Crystal record: Ru12AlGa2 (I4/m)

This crystal was modelled from Fe4Ga (I4/m) by replacing Fe by Ru, then replacing 33.3% of the Ga by Al in an ordered pattern.

Structure relaxed by r2SCAN in the program VASP. Also run on that structure: the hybrid HSE06 (VASP). Relaxed separately: the machine-learned potential PET-OMat-S and SOGGA (VASP).

Computing times, on virtual CPUs of a shared Intel Xeon server
Method | k-points | One run
r2SCAN (VASP) | 6×6×6 | not given
r2SCAN (GPAW) | 6×6×6 | 22 min on 8 CPUs
SOGGA (VASP) | 6×6×6 | not given
SCAN (VASP) | 6×6×6 | not given
HSE06 (VASP) | 6×6×6 | not given
PET-OMat-S | n/a | under 1 s on 1 CPU
One run is the wall time to compute the 15-atom cell from scratch, at fixed geometry with those k-points, plus any analysis of its bands, orbitals and charges, which differs between methods. HSE06 (VASP) takes its exact exchange from every second k-point along each axis.

HSE06 tends to make a metal's bands too wide and its moments too large, so a GGA is often nearer to measurement. SOGGA is a GGA for solids, which keeps the gradient expansion to second order. The density of states is a broadened average over interpolated bands, and can be 20% or more from the value at the Fermi level itself.

data_Ru12AlGa2
_symmetry_space_group_name_H-M 'I4/m'
_symmetry_Int_Tables_number 87
_cell_length_a 6.024
_cell_length_b 6.024
_cell_length_c 11.329
_cell_angle_alpha 90
_cell_angle_beta 90
_cell_angle_gamma 90
loop_
_atom_site_label
_atom_site_fract_x
_atom_site_fract_y
_atom_site_fract_z
Ru1 0.1928 0.3994 0
Ru2 0.3035 0.0992 0.1664
Al1 0 0 0
Ga1 0 0 0.3342

Property | Method and value
Formation energy (eV/atom) | r2SCAN gives −0.019, PET-OMat-S gives −0.009, SOGGA gives −0.005
Volume per atom (Å³) | r2SCAN gives 13.70, PET-OMat-S gives 13.95, SOGGA gives 13.38
Bulk modulus (GPa) | PET-OMat-S gives 246
Density of states within 0.4 eV of E_F (states/eV per atom) | r2SCAN gives 1.14, HSE06 gives 0.82, SOGGA gives 1.15

It has no band gap in r2SCAN, and the states at the Fermi level are mainly Ru d. It has none in HSE06 either.

At 0 K, PET-OMat-S finds no imaginary vibration in a supercell of 60 atoms.